Relaxed structures: HgP2

In HgP2, every Hg atom was replaced by Mg, Zn or Cd. Each began in the structure of HgP2, and the atoms and the lattice relaxed within its symmetry.

HgP2 (Pna21), relaxed in PBEsol (our DFT code):
{"group": "Pna2_1", "cell": {"a": 9.801, "b": 5.391, "c": 5.121}, "sites": [["Hg", "4a", 0.1566, 0.8941, 0.9978], ["P", "4a", 0.0078, 0.2687, 0.8427], ["P", "4a", 0.1211, 0.5645, 0.6502]]}

HgP2 (Pna21), relaxed in MS-PBEl (VASP):
{"group": "Pna2_1", "cell": {"a": 9.873, "b": 5.462, "c": 5.171}, "sites": [["Hg", "4a", 0.1578, 0.8899, 0.9993], ["P", "4a", 0.008, 0.2722, 0.843], ["P", "4a", 0.1194, 0.5635, 0.6484]]}

MgP2 (Pna21), relaxed in MS-PBEl (VASP):
{"group": "Pna2_1", "cell": {"a": 9.891, "b": 5.407, "c": 5.267}, "sites": [["Mg", "4a", 0.148, 0.9003, 0.9928], ["P", "4a", 0.0045, 0.2744, 0.8483], ["P", "4a", 0.1211, 0.5554, 0.6496]]}

ZnP2 (Pna21), relaxed in MS-PBEl (VASP):
{"group": "Pna2_1", "cell": {"a": 9.256, "b": 5.126, "c": 5.037}, "sites": [["P", "4a", 0.0036, 0.2596, 0.8393], ["P", "4a", 0.1312, 0.568, 0.6569], ["Zn", "4a", 0.1474, 0.898, 0.9945]]}

CdP2 (Pna21), relaxed in MS-PBEl (VASP):
{"group": "Pna2_1", "cell": {"a": 9.971, "b": 5.46, "c": 5.225}, "sites": [["Cd", "4a", 0.1521, 0.8998, 0.9955], ["P", "4a", 0.0062, 0.2756, 0.8459], ["P", "4a", 0.1192, 0.5599, 0.6493]]}

ZnP2 (Pna21), held on the lattice of HgP2, relaxed in r2SCAN (our DFT code):
{"group": "Pna2_1", "cell": {"a": 9.868, "b": 5.444, "c": 5.152}, "sites": [["P", "4a", 0.0054, 0.2672, 0.8387], ["P", "4a", 0.128, 0.5647, 0.6551], ["Zn", "4a", 0.1433, 0.9037, 0.9969]]}

ZnP2 (Pna21), held on the lattice of HgP2, relaxed in PBEsol (our DFT code):
{"group": "Pna2_1", "cell": {"a": 9.801, "b": 5.391, "c": 5.121}, "sites": [["P", "4a", 0.0052, 0.2649, 0.8382], ["P", "4a", 0.1291, 0.5663, 0.656], ["Zn", "4a", 0.144, 0.9043, 0.9965]]}

ZnP2 (Pna21), held on the lattice of HgP2, relaxed in MS-PBEl (VASP):
{"group": "Pna2_1", "cell": {"a": 9.872, "b": 5.462, "c": 5.172}, "sites": [["P", "4a", 0.0047, 0.2693, 0.8392], ["P", "4a", 0.1267, 0.5665, 0.656], ["Zn", "4a", 0.1443, 0.9086, 0.9955]]}
